Computed properties of TaWTi (Amm2)

This crystal was built from TaWMo (Amm2; itself made from Mo by substitution) by replacing Mo by Ti.

The DFT code relaxed the cell in r2SCAN, with the DFT code's soft PAW datasets, plane waves to 500 eV, Gaussian smearing of 0.1 eV. A copy was also relaxed with the hybrid HSE06.

Computing times, on virtual CPUs of a shared Intel Xeon server
Method | k-points | One run
r2SCAN | 12×9×9 | 4.3 min on 1 CPU
r2SCAN+SOC | 12×9×9 | 3.3 min on 4 CPUs
HSE06 | 10×7×7 | 3 min on 6 CPUs
One run is the wall time to compute the 6-atom cell from scratch, at fixed geometry with those k-points, plus any analysis of its bands, orbitals and charges, which differs between methods.

The plasma energy is the unscreened one, from the bands' slopes on the Fermi surface, which was sampled on a fine grid of its own, and not on the k-mesh. It is not the plasmon's energy, which is shifted by transitions between bands. Among metals that have been measured, Drude fits to optical data mostly come within 10% of such values for simple and noble metals. They are up to about 40% lower for transition metals and their compounds, and lower still for strongly correlated ones. The mean over directions is a root mean square. Spin-orbit coupling can matter with Ta and W: in tests on metals with 5d elements, it lowered the plasma energy by 5% typically and 17% at most. The resistivity is only the part that phonons cause in a perfect, ordered crystal, by the Boltzmann equation with harmonic phonons and no thermal expansion. In tests, half of 74 compounds measured 1.1 to 2 times r2SCAN's value, or 1.2 to 2.1 times PBEsol's, in part from their defects. A quarter measured more, carbides often several times as much, and a few about a third less than was computed. Spin-orbit coupling is left out, and can matter with Ta or W: in tests with Ta, W, Re, Ir and Pt, leaving it out put the resistivity 4 to 36% low. The mean over directions is the inverse of the mean conductivity, and is near a polycrystal's value. HSE06 tends to make a metal's bands too wide and its moments too large, so a GGA is often nearer to measurement.

Method | Formation energy (eV/atom) | Volume per atom (Å³) | Resistivity from phonons at 300 K (mean over directions), in μΩ cm | Drude plasma energy (mean over directions), in eV
r2SCAN | −0.010 | 16.78 | 25.6 | 5.39
HSE06 | 0.015 | 16.77 | n/a | n/a

It has no band gap in r2SCAN, and the states at the Fermi level are mainly Ti d, W d and Ta d. It has none in HSE06 either. The machine-learned potential SevenNet-0 disagrees on the formation energy, giving −0.167 eV/atom.

At 0 K, r2SCAN finds no imaginary vibration in a supercell of 216 atoms.

The crystal is orthorhombic (Amm2). Its primitive cell in fractional coordinates:
a, b, c = 3.229, 7.216, 7.216 Å; α, β, γ = 36.78°, 90°, 90°
Ti 0.5 0.8392 0.8392
Ti 0 0.6663 0.6663
Ta 0.5 0.4938 0.4938
Ta 0.5 0.168 0.168
W 0 0.0036 0.0036
W 0 0.3291 0.3291